Computed properties of Ta3TiP4 (Pm-3m)

Ta3TiP4 was derived from TaC (Fm-3m) by replacing 25% of the Ta by Ti in an ordered pattern, then replacing C by P.

Method
PBE: plane-wave DFT (GPAW), gave the structure
PET-OMat-S: machine-learned potential, relaxed for itself

Computing times, on virtual CPUs of a shared server
Method | k-points | One run
PBE (GPAW) | 9×9×9 | 2 min on 2 CPUs
rSCAN (VASP) | 9×9×9 | not given
PET-OMat-S | n/a | under 1 s on 1 CPU
One run is the wall time to compute the 8-atom cell from scratch, at fixed geometry with those k-points, plus any analysis of its bands, orbitals and charges, which differs between methods.

A machine-learned potential finds that this structure, once disturbed, distorts and gains at least 180 meV per atom. The density of states is a broadened average over interpolated bands, and can be 20% or more from the value at the Fermi level itself. The formation energy's elemental references include orthorhombic P.

Properties
Property | PBE | PET-OMat-S
Formation energy (eV/atom) | −0.624 | −0.597
Volume per atom (Å³) | 16.11 | 16.03
Bulk modulus (GPa) | n/a | 172
Density of states at E_F (states/eV per atom) | 0.72 | n/a

It has no band gap in PBE, and the states at the Fermi level are mainly Ta d and Ti d.

Stability
At 0 K, PET-OMat-S finds it unstable, with imaginary vibration at the zone centre (down to 126i cm⁻¹).

Structure
Cubic, Pm-3m (No. 221), with a = 5.051 Å
P 1b (1/2, 1/2, 1/2), 3d (0, 0, 1/2)
Ti 1a (0, 0, 0)
Ta 3c (0, 1/2, 1/2)